Relaxed structures: HfFeAl5

Biaxial strain was applied to HfFeAl5 in the (110) plane. Positive strain is tensile. Indices refer to the conventional cell of the ordered crystal (P4/mmm). The atoms and the rest of the lattice relaxed, so that the only stress is the imposed one.

HfFeAl5 (P4/mmm), relaxed in PBEsol (GPAW):
{"group": "P4/mmm", "cell": {"a": 4.082, "c": 6.667}, "sites": [["Al", "1c", 0.5, 0.5, 0], ["Al", "4i", 0, 0.5, 0.307], ["Fe", "1b", 0, 0, 0.5], ["Hf", "1a", 0, 0, 0]]}

HfFeAl5 (P4/mmm), relaxed in rMS-RPBEl (VASP):
{"group": "P4/mmm", "cell": {"a": 4.1, "c": 6.705}, "sites": [["Al", "1c", 0.5, 0.5, 0], ["Al", "4i", 0, 0.5, 0.3073], ["Fe", "1b", 0, 0, 0.5], ["Hf", "1a", 0, 0, 0]]}

HfFeAl5 (P4/mmm), -1.2% biaxial strain in the (110) plane, relaxed in r2SCAN (VASP):
{"group": "Cmmm", "cell": {"a": 5.703, "b": 5.82, "c": 6.57}, "sites": [["Al", "2b", 0, 0.5, 0], ["Al", "8m", 0.25, 0.25, 0.3071], ["Fe", "2d", 0, 0, 0.5], ["Hf", "2a", 0, 0, 0]]}

HfFeAl5 (P4/mmm), -1.2% biaxial strain in the (110) plane, relaxed in PBEsol (GPAW):
{"group": "Cmmm", "cell": {"a": 5.703, "b": 5.823, "c": 6.587}, "sites": [["Al", "2b", 0, 0.5, 0], ["Al", "8m", 0.25, 0.25, 0.3063], ["Fe", "2d", 0, 0, 0.5], ["Hf", "2a", 0, 0, 0]]}

HfFeAl5 (P4/mmm), -1.2% biaxial strain in the (110) plane, relaxed in rMS-RPBEl (VASP):
{"group": "Cmmm", "cell": {"a": 5.728, "b": 5.848, "c": 6.626}, "sites": [["Al", "2b", 0, 0.5, 0], ["Al", "8m", 0.25, 0.25, 0.3066], ["Fe", "2d", 0, 0, 0.5], ["Hf", "2a", 0, 0, 0]]}

HfFeAl5 (P4/mmm), -2.4% biaxial strain in the (110) plane, relaxed in r2SCAN (VASP):
{"group": "Cmmm", "cell": {"a": 5.633, "b": 5.877, "c": 6.49}, "sites": [["Al", "2b", 0, 0.5, 0], ["Al", "8m", 0.25, 0.25, 0.3063], ["Fe", "2d", 0, 0, 0.5], ["Hf", "2a", 0, 0, 0]]}

HfFeAl5 (P4/mmm), -2.4% biaxial strain in the (110) plane, relaxed in PBEsol (GPAW):
{"group": "Cmmm", "cell": {"a": 5.634, "b": 5.883, "c": 6.507}, "sites": [["Al", "2b", 0, 0.5, 0], ["Al", "8m", 0.25, 0.25, 0.3055], ["Fe", "2d", 0, 0, 0.5], ["Hf", "2a", 0, 0, 0]]}

HfFeAl5 (P4/mmm), -2.4% biaxial strain in the (110) plane, relaxed in rMS-RPBEl (VASP):
{"group": "Cmmm", "cell": {"a": 5.658, "b": 5.907, "c": 6.546}, "sites": [["Al", "2b", 0, 0.5, 0], ["Al", "8m", 0.25, 0.25, 0.3058], ["Fe", "2d", 0, 0, 0.5], ["Hf", "2a", 0, 0, 0]]}

HfFeAl5 (P4/mmm), -3.6% biaxial strain in the (110) plane, relaxed in r2SCAN (VASP):
{"group": "Cmmm", "cell": {"a": 5.564, "b": 5.941, "c": 6.41}, "sites": [["Al", "2b", 0, 0.5, 0], ["Al", "8m", 0.25, 0.25, 0.3054], ["Fe", "2d", 0, 0, 0.5], ["Hf", "2a", 0, 0, 0]]}

HfFeAl5 (P4/mmm), -3.6% biaxial strain in the (110) plane, relaxed in PBEsol (GPAW):
{"group": "Cmmm", "cell": {"a": 5.565, "b": 5.953, "c": 6.427}, "sites": [["Al", "2b", 0, 0.5, 0], ["Al", "8m", 0.25, 0.25, 0.3047], ["Fe", "2d", 0, 0, 0.5], ["Hf", "2a", 0, 0, 0]]}

HfFeAl5 (P4/mmm), -3.6% biaxial strain in the (110) plane, relaxed in rMS-RPBEl (VASP):
{"group": "Cmmm", "cell": {"a": 5.588, "b": 5.977, "c": 6.465}, "sites": [["Al", "2b", 0, 0.5, 0], ["Al", "8m", 0.25, 0.25, 0.305], ["Fe", "2d", 0, 0, 0.5], ["Hf", "2a", 0, 0, 0]]}

HfFeAl5 (P4/mmm), -3.6% biaxial strain in the (110) plane, other dimensions held, relaxed in r2SCAN (VASP):
{"group": "Cmmm", "cell": {"a": 5.564, "b": 5.772, "c": 6.41}, "sites": [["Al", "2b", 0, 0.5, 0], ["Al", "8m", 0.25, 0.25, 0.3056], ["Fe", "2d", 0, 0, 0.5], ["Hf", "2a", 0, 0, 0]]}

HfFeAl5 (P4/mmm), -3.6% biaxial strain in the (110) plane, other dimensions held, relaxed in PBEsol (GPAW):
{"group": "Cmmm", "cell": {"a": 5.565, "b": 5.772, "c": 6.427}, "sites": [["Al", "2b", 0, 0.5, 0], ["Al", "8m", 0.25, 0.25, 0.3049], ["Fe", "2d", 0, 0, 0.5], ["Hf", "2a", 0, 0, 0]]}

HfFeAl5 (P4/mmm), -3.6% biaxial strain in the (110) plane, other dimensions held, relaxed in rMS-RPBEl (VASP):
{"group": "Cmmm", "cell": {"a": 5.588, "b": 5.797, "c": 6.465}, "sites": [["Al", "2b", 0, 0.5, 0], ["Al", "8m", 0.25, 0.25, 0.3051], ["Fe", "2d", 0, 0, 0.5], ["Hf", "2a", 0, 0, 0]]}
